RuGaH6 (R-3)

RuGaH6 was built from RuGaF6 (R-3) by replacing F by H.

How was it computed?
r2SCAN: meta-GGA DFT (our DFT code), gave the structure
PBEsol: plane-wave DFT (our DFT code), relaxed for itself
PBEsol+SOC: plane-wave DFT (VASP), at the r2SCAN geometry

Computing times, on virtual CPUs of a shared AMD EPYC server
Method | k-points | One run
r2SCAN (our DFT code) | 9×9×9 | 49 s on 1 CPU
PBEsol (our DFT code) | 9×9×9 | 28 s on 1 CPU
PBEsol+SOC (VASP) | 9×9×9 | not given
HSE03 (VASP) | 5×5×5 | not given
HSE06 (our DFT code) | 9×9×9 | 54 s on 6 CPUs
PBEsol+DMFT (w2dynamics) | 10×10×10 | not given
One run is the wall time to compute the 8-atom cell from scratch, at fixed geometry with those k-points, plus any analysis of its bands, orbitals and charges, which differs between methods. DMFT's k-points and times are for primitive cells, which can have fewer atoms, and one run covers its bands and all the iterations of its loop.

A machine-learned potential finds that this structure, once disturbed, distorts and gains at least 296 meV per atom. The last r2SCAN run on this cell left a stress of 2.9 GPa, so it isn't at rest in the electronic state that this run found. r2SCAN tends to overstate a metal's moments. The density of states is a broadened average over interpolated bands, and can be 20% or more from the value at the Fermi level itself. Bulk RuGaH6 was computed with parallel spins. At its relaxed geometry under PBEsol, the lower of two antiparallel starts ends about 25 meV per magnetic atom higher, and no other order was tried. That test may not hold for r2SCAN, which finds much larger moments.

Where are the atoms?
The crystal is trigonal (R-3). Its primitive cell in POSCAR format:
RuGaH6
1.0
2.1651 1.25 3.9256
-2.1651 1.25 3.9256
0 -2.5 3.9256
H Ga Ru
6 1 1
Direct
0.5927 0.9007 0.2551
0.4073 0.0993 0.7449
0.9007 0.2551 0.5927
0.0993 0.7449 0.4073
0.2551 0.5927 0.9007
0.7449 0.4073 0.0993
0 0 0
0.5 0.5 0.5

What is known of its stability?
At 0 K, r2SCAN finds it unstable against strain. In r2SCAN it is unstable against its elements.

What does the calculation predict?
Method | Formation energy (eV/atom) | Spin moment per atom (μB) | Volume per atom (Å³) | Density of states at E_F (states/eV per atom)
r2SCAN | 0.353 | 0.12 | 7.97 | 0.20
PBEsol | 0.345 | 0.11 | 7.17 | 0.51
PBEsol+SOC | n/a | 0.12 | n/a | 0.59

It has no band gap in r2SCAN, and the states at the Fermi level are mainly Ru d. The machine-learned potential SevenNet-l3i5 disagrees on the volume per atom, giving 9.45 Å³. Dynamical mean-field theory (PBEsol+DMFT in w2dynamics; U = 4.8 eV and J = 0.62 eV on Ru d) describes the paramagnet at 600 K. Such results depend on U and J. The paramagnet is a bad metal, in which d electrons of Ru scatter too strongly to form quasiparticles, so it has no mass enhancement. It has unscreened d moments of up to 1.0 μB.